Relaxed structures: RuCuAl4

Films of RuCuAl4 with (101) faces were cut to different thicknesses. Each has the bulk's composition, and bare surfaces. Indices refer to the conventional cell of the ordered crystal (P4/mmm). On the cubic axes of the simpler crystal in which Cu and Ru aren't told apart, (101) is of the type {111}. The in-plane lattice was held at the bulk's, and all atoms relaxed.

The (101) surface of RuCuAl4 (P4/mmm), 6.7 Å film, relaxed in PBEsol (Quantum ESPRESSO):
12
Lattice="7.0895 0 0 0 4.1023 0 0 0 18.0329" pbc="T T F"
Al 1.089 2.051 6.735
Al 4.745 0 6.907
Ru 2.326 0 7.233
Cu 5.873 2.051 7.464
Al 3.445 2.051 8.12
Al 0.021 0 8.31
Al 2.316 0 9.723
Al 5.982 2.051 9.913
Cu 3.553 2.051 10.569
Ru 0.011 0 10.8
Al 4.681 0 11.126
Al 1.248 2.051 11.297

The (101) surface of RuCuAl4 (P4/mmm), 10.0 Å film, relaxed in PBEsol (Quantum ESPRESSO):
18
Lattice="7.0895 0 0 0 4.1023 0 0 0 21.3807" pbc="T T F"
Al 1.178 2.051 6.734
Al 4.78 0 6.877
Ru 2.403 0 7.29
Cu 5.921 2.051 7.417
Al 0.055 0 8.196
Al 3.504 2.051 8.205
Al 2.347 0 9.784
Al 5.885 2.051 9.903
Ru 7.07 0 10.69
Cu 3.525 2.051 10.69
Al 1.165 2.051 11.478
Al 4.702 0 11.597
Al 6.995 0 13.184
Al 3.546 2.051 13.176
Cu 1.129 2.051 13.964
Ru 4.647 0 14.09
Al 2.27 0 14.504
Al 5.872 2.051 14.647

The (101) surface of RuCuAl4 (P4/mmm), 13.4 Å film, relaxed in PBEsol (Quantum ESPRESSO):
24
Lattice="7.0895 0 0 0 4.1023 0 0 0 24.7285" pbc="T T F"
Al 0.602 2.051 6.848
Al 4.276 0 7.087
Ru 1.866 0 7.299
Cu 5.398 2.051 7.627
Al 2.932 2.051 8.258
Al 6.667 0 8.425
Al 1.854 0 9.834
Al 5.532 2.051 10.09
Cu 3.095 2.051 10.699
Ru 6.64 0 10.974
Al 4.2 0 11.414
Al 0.821 2.051 11.554
Al 3.852 2.051 13.174
Al 0.474 0 13.315
Ru 5.123 0 13.755
Cu 1.579 2.051 14.029
Al 6.231 2.051 14.638
Al 2.82 0 14.895
Al 5.096 0 16.304
Al 1.742 2.051 16.471
Cu 6.365 2.051 17.101
Ru 2.807 0 17.43
Al 0.398 0 17.641
Al 4.071 2.051 17.881
